Relaxed structures: MgSc4Cu5

One point defect at a time was put into MgSc4Cu5: Mg vacancy; Sc vacancy (site 1 of 2). The perfect cell has 40 atoms. Its lattice was held, and the atoms relaxed.

MgSc4Cu5 (P4/mmm), relaxed in r2SCAN:
{"group": "P4/mmm", "cell": {"a": 3.205, "c": 16.238}, "sites": [["Cu", "1d", 0.5, 0.5, 0.5], ["Cu", "2h", 0.5, 0.5, 0.0988], ["Cu", "2h", 0.5, 0.5, 0.2971], ["Mg", "1a", 0, 0, 0], ["Sc", "2g", 0, 0, 0.1969], ["Sc", "2g", 0, 0, 0.399]]}

MgSc4Cu5 (P4/mmm), relaxed in PBEsol:
{"group": "P4/mmm", "cell": {"a": 3.189, "c": 16.039}, "sites": [["Cu", "1d", 0.5, 0.5, 0.5], ["Cu", "2h", 0.5, 0.5, 0.1001], ["Cu", "2h", 0.5, 0.5, 0.2975], ["Mg", "1a", 0, 0, 0], ["Sc", "2g", 0, 0, 0.1972], ["Sc", "2g", 0, 0, 0.399]]}

A neutral Mg vacancy in MgSc4Cu5 (P4/mmm), 40-atom cell, relaxed in r2SCAN:
{"group": "I4/mmm", "cell": {"a": 6.41, "c": 32.476}, "sites": [["Cu", "8f", 0.25, 0.25, 0.25], ["Cu", "16m", 0.2117, 0.2117, 0.0426], ["Cu", "16m", 0.2327, 0.2327, 0.3527], ["Mg", "2b", 0, 0, 0.5], ["Mg", "4c", 0, 0.5, 0], ["Sc", "4e", 0, 0, 0.1016], ["Sc", "4e", 0, 0, 0.1984], ["Sc", "4e", 0, 0, 0.2997], ["Sc", "4e", 0, 0, 0.4072], ["Sc", "8g", 0, 0.5, 0.0955], ["Sc", "8g", 0, 0.5, 0.1982]]}

A neutral Mg vacancy in MgSc4Cu5 (P4/mmm), 40-atom cell, relaxed in PBEsol:
{"group": "I4/mmm", "cell": {"a": 6.379, "c": 32.079}, "sites": [["Cu", "8f", 0.25, 0.25, 0.25], ["Cu", "16m", 0.2107, 0.2107, 0.0429], ["Cu", "16m", 0.2324, 0.2324, 0.3526], ["Mg", "2b", 0, 0, 0.5], ["Mg", "4c", 0, 0.5, 0], ["Sc", "4e", 0, 0, 0.102], ["Sc", "4e", 0, 0, 0.1985], ["Sc", "4e", 0, 0, 0.2996], ["Sc", "4e", 0, 0, 0.4072], ["Sc", "8g", 0, 0.5, 0.0955], ["Sc", "8g", 0, 0.5, 0.1982]]}

A neutral Sc vacancy (site 1 of 2) in MgSc4Cu5 (P4/mmm), 40-atom cell, relaxed in r2SCAN:
{"group": "I4mm", "cell": {"a": 6.41, "c": 32.476}, "sites": [["Cu", "8c", 0.2069, 0.2069, 0.0558], ["Cu", "8c", 0.2138, 0.2138, 0.6497], ["Cu", "8c", 0.2215, 0.2215, 0.2462], ["Cu", "8c", 0.2443, 0.2443, 0.8514], ["Cu", "8c", 0.2477, 0.2477, 0.4501], ["Mg", "2a", 0, 0, 0.4991], ["Mg", "2a", 0, 0, 0.9963], ["Mg", "4b", 0, 0.5, 0.0037], ["Sc", "2a", 0, 0, 0.1816], ["Sc", "2a", 0, 0, 0.3012], ["Sc", "2a", 0, 0, 0.4014], ["Sc", "2a", 0, 0, 0.5922], ["Sc", "2a", 0, 0, 0.7044], ["Sc", "2a", 0, 0, 0.7988], ["Sc", "2a", 0, 0, 0.9005], ["Sc", "4b", 0, 0.5, 0.1023], ["Sc", "4b", 0, 0.5, 0.1995], ["Sc", "4b", 0, 0.5, 0.299], ["Sc", "4b", 0, 0.5, 0.4019]]}

A neutral Sc vacancy (site 1 of 2) in MgSc4Cu5 (P4/mmm), 40-atom cell, relaxed in PBEsol:
{"group": "I4mm", "cell": {"a": 6.379, "c": 32.079}, "sites": [["Cu", "8c", 0.2039, 0.2039, 0.058], ["Cu", "8c", 0.2117, 0.2117, 0.6499], ["Cu", "8c", 0.2178, 0.2178, 0.2453], ["Cu", "8c", 0.2429, 0.2429, 0.8511], ["Cu", "8c", 0.2477, 0.2477, 0.4495], ["Mg", "2a", 0, 0, 0.4986], ["Mg", "2a", 0, 0, 0.9968], ["Mg", "4b", 0, 0.5, 0.0043], ["Sc", "2a", 0, 0, 0.1782], ["Sc", "2a", 0, 0, 0.3015], ["Sc", "2a", 0, 0, 0.4009], ["Sc", "2a", 0, 0, 0.5917], ["Sc", "2a", 0, 0, 0.7054], ["Sc", "2a", 0, 0, 0.7989], ["Sc", "2a", 0, 0, 0.9009], ["Sc", "4b", 0, 0.5, 0.103], ["Sc", "4b", 0, 0.5, 0.1993], ["Sc", "4b", 0, 0.5, 0.2984], ["Sc", "4b", 0, 0.5, 0.4015]]}
